Relaxed structures: Y3LuO6

In Y3LuO6, every Lu atom was replaced by Al, Sc or Ti. Each began in the structure of Y3LuO6, and the atoms and the lattice relaxed within its symmetry.

Y3AlO6 (Cm), relaxed in PBE (VASP):
{"group": "Cm", "cell": {"a": 13.803, "b": 3.488, "c": 5.983, "beta": 111.61}, "sites": [["Al", "2a", 0.322, 0, 0.6504], ["O", "2a", 0.029, 0, 0.078], ["O", "2a", 0.1819, 0.5, 0.9942], ["O", "2a", 0.1842, 0, 0.5384], ["O", "2a", 0.3377, 0.5, 0.5386], ["O", "2a", 0.3559, 0, 0.9612], ["O", "2a", 0.4979, 0, 0.4855], ["Y", "2a", 0.0882, 0, 0.7761], ["Y", "2a", 0.1202, 0.5, 0.2886], ["Y", "2a", 0.3831, 0.5, 0.1891]]}

Y3ScO6 (Cm), relaxed in PBE (VASP):
{"group": "Cm", "cell": {"a": 13.041, "b": 3.695, "c": 6.12, "beta": 115.45}, "sites": [["O", "2a", 0.0113, 0, 0.0272], ["O", "2a", 0.1798, 0, 0.512], ["O", "2a", 0.1823, 0.5, 0.0107], ["O", "2a", 0.3279, 0.5, 0.5094], ["O", "2a", 0.329, 0, 0.9758], ["O", "2a", 0.4961, 0, 0.5017], ["Sc", "2a", 0.3578, 0, 0.6766], ["Y", "2a", 0.118, 0, 0.7979], ["Y", "2a", 0.1212, 0.5, 0.2931], ["Y", "2a", 0.3766, 0.5, 0.1956]]}

Y3ScO6 (Cm), held on the lattice of Y3LuO6, relaxed in PBE (VASP):
{"group": "Cm", "cell": {"a": 13.304, "b": 3.649, "c": 6.303, "beta": 118.14}, "sites": [["O", "2a", 0.0005, 0.5, 0.4904], ["O", "2a", 0.0075, 0, 0.0185], ["O", "2a", 0.1806, 0, 0.5142], ["O", "2a", 0.181, 0.5, 0.0131], ["O", "2a", 0.326, 0, 0.9775], ["O", "2a", 0.3312, 0.5, 0.5133], ["Sc", "2a", 0.3575, 0, 0.693], ["Y", "2a", 0.1184, 0, 0.7891], ["Y", "2a", 0.1207, 0.5, 0.2846], ["Y", "2a", 0.3767, 0.5, 0.2063]]}
